Relaxed structures: Ag2Te2Se

One point defect at a time was put into Ag2Te2Se: Te vacancy (3-fold site); H interstitial. The perfect cell has 30 atoms. Its lattice was held, and the atoms relaxed.

A neutral Te vacancy (3-fold site) in Ag2Te2Se (P-1), 30-atom cell, relaxed in PBEsol:
29
Lattice="-5.2656 -7.5811 0.0776 6.0473 0.8485 7.3727 -6.9369 0.9464 7.4841" pbc="T T T"
Se -2.401 -2.843 0.607
Te 0.487 -0.682 2.006
Te -5.436 -4.169 2.686
Ag -6.948 -6.41 3.028
Ag 3.401 -0.166 4.843
Te -4.231 -5.818 4.914
Te 1.562 -2.125 4.916
Ag -5.08 -0.387 4.941
Ag -0.79 -0.316 5.382
Te -8.352 -6.206 5.55
Se -1.172 -4.079 6.569
Se -5.304 -4.082 6.695
Ag -3.071 -0.879 6.981
Ag 1.435 -0.251 7.123
Ag 0.97 -5.117 7.857
Ag -7.342 -5.242 8.002
Ag -2.783 -5.277 8.15
Se -0.765 -1.625 8.087
Se -4.988 -1.908 8.348
Ag -9.697 -5.543 9.737
Te 2.503 0.101 9.704
Te -8.096 -3.385 9.924
Te -1.869 0.133 9.875
Ag -5.161 -5.614 9.968
Te -3.677 -3.362 10.082
Te -0.713 -1.634 12.314
Te -6.829 -4.966 12.567
Se -4.04 -2.938 13.887
Ag -1.365 0.415 14.262

A neutral H interstitial in Ag2Te2Se (P-1), 30-atom cell, relaxed in PBEsol:
31
Lattice="-5.2656 -7.5811 0.0776 6.0473 0.8485 7.3727 -6.9369 0.9464 7.4841" pbc="T T T"
Se -2.405 -2.616 0.781
Te 0.613 -0.668 2.03
Ag -2.779 -6.298 2.383
Te -5.309 -4.342 2.449
Ag -0.775 -0.382 4.835
Te -2.554 -2.377 4.907
Te 1.658 -2.324 4.991
Te -8.584 -5.912 5.178
Te -4.142 -6.1 5.307
Se -5.521 -3.941 6.509
Se -1.188 -3.981 6.559
H 1.203 -1.941 6.597
Ag -3.056 -0.428 6.945
Ag 1.242 -5.348 7.646
Ag 0.221 0.369 7.591
Ag -7.402 -5.223 7.846
Ag -3.059 -5.212 7.933
Se -5.039 -1.753 8.199
Se -0.832 -1.908 8.333
Te 2.363 0.136 9.638
Te -2.11 0.265 9.626
Te -8.036 -3.255 9.927
Te -3.716 -3.311 9.895
Ag -0.998 -5.527 9.965
Ag -5.412 -5.407 9.997
Ag -3.524 0.63 12.236
Ag 0.874 0.576 12.248
Te -0.818 -1.491 12.296
Te -6.902 -5.02 12.521
Se -3.68 -3.145 13.997
Ag -1.406 0.481 14.294
